Relaxed structures: W2Rh3Zn

One point defect at a time was put into W2Rh3Zn: Zn vacancy; W-on-Zn antisite; Zn-on-Rh antisite (next to 4 Rh, 4 W and 4 Zn). The perfect cell has 24 atoms. Its lattice was held, and the atoms relaxed.

A neutral Zn vacancy in W2Rh3Zn (P4/mmm), 24-atom cell, relaxed in r2SCAN:
{"group": "I4/mmm", "cell": {"a": 5.568, "c": 21.995}, "sites": [["Rh", "8f", 0.25, 0.25, 0.25], ["Rh", "16m", 0.2479, 0.2479, 0.0785], ["W", "4e", 0, 0, 0.1615], ["W", "4e", 0, 0, 0.3404], ["W", "8g", 0, 0.5, 0.1619], ["Zn", "2b", 0, 0, 0.5], ["Zn", "4c", 0, 0.5, 0]]}

A neutral Zn vacancy in W2Rh3Zn (P4/mmm), 24-atom cell, relaxed in PBEsol:
{"group": "I4/mmm", "cell": {"a": 5.544, "c": 21.921}, "sites": [["Rh", "8f", 0.25, 0.25, 0.25], ["Rh", "16m", 0.2479, 0.2479, 0.0787], ["W", "4e", 0, 0, 0.1615], ["W", "4e", 0, 0, 0.3402], ["W", "8g", 0, 0.5, 0.162], ["Zn", "2b", 0, 0, 0.5], ["Zn", "4c", 0, 0.5, 0]]}

A neutral W-on-Zn antisite in W2Rh3Zn (P4/mmm), 24-atom cell, relaxed in r2SCAN:
{"group": "I4/mmm", "cell": {"a": 5.568, "c": 21.995}, "sites": [["Rh", "8f", 0.25, 0.25, 0.25], ["Rh", "16m", 0.2496, 0.2496, 0.4221], ["W", "2a", 0, 0, 0], ["W", "4e", 0, 0, 0.1619], ["W", "4e", 0, 0, 0.3345], ["W", "8g", 0, 0.5, 0.1627], ["Zn", "2b", 0, 0, 0.5], ["Zn", "4c", 0, 0.5, 0]]}

A neutral W-on-Zn antisite in W2Rh3Zn (P4/mmm), 24-atom cell, relaxed in PBEsol:
{"group": "I4/mmm", "cell": {"a": 5.544, "c": 21.921}, "sites": [["Rh", "8f", 0.25, 0.25, 0.25], ["Rh", "16m", 0.2495, 0.2495, 0.4217], ["W", "2a", 0, 0, 0], ["W", "4e", 0, 0, 0.1621], ["W", "4e", 0, 0, 0.3346], ["W", "8g", 0, 0.5, 0.1629], ["Zn", "2b", 0, 0, 0.5], ["Zn", "4c", 0, 0.5, 0]]}

A neutral Zn-on-Rh antisite (next to 4 Rh, 4 W and 4 Zn) in W2Rh3Zn (P4/mmm), 24-atom cell, relaxed in r2SCAN:
{"group": "I4mm", "cell": {"a": 5.568, "c": 21.995}, "sites": [["Rh", "2a", 0, 0, 0.0801], ["Rh", "2a", 0, 0, 0.2495], ["Rh", "2a", 0, 0, 0.5793], ["Rh", "2a", 0, 0, 0.7499], ["Rh", "2a", 0, 0, 0.9204], ["Rh", "4b", 0, 0.5, 0.079], ["Rh", "4b", 0, 0.5, 0.2493], ["Rh", "4b", 0, 0.5, 0.4218], ["W", "8c", 0.2466, 0.2466, 0.8365], ["W", "8c", 0.2497, 0.2497, 0.1617], ["Zn", "2a", 0, 0, 0.4239], ["Zn", "8c", 0.2472, 0.2472, 0.001]]}

A neutral Zn-on-Rh antisite (next to 4 Rh, 4 W and 4 Zn) in W2Rh3Zn (P4/mmm), 24-atom cell, relaxed in PBEsol:
{"group": "I4mm", "cell": {"a": 5.544, "c": 21.921}, "sites": [["Rh", "2a", 0, 0, 0.0803], ["Rh", "2a", 0, 0, 0.2496], ["Rh", "2a", 0, 0, 0.5796], ["Rh", "2a", 0, 0, 0.7501], ["Rh", "2a", 0, 0, 0.9202], ["Rh", "4b", 0, 0.5, 0.0792], ["Rh", "4b", 0, 0.5, 0.2493], ["Rh", "4b", 0, 0.5, 0.4215], ["W", "8c", 0.2466, 0.2466, 0.8364], ["W", "8c", 0.2497, 0.2497, 0.1618], ["Zn", "2a", 0, 0, 0.4234], ["Zn", "8c", 0.2475, 0.2475, 0.0009]]}
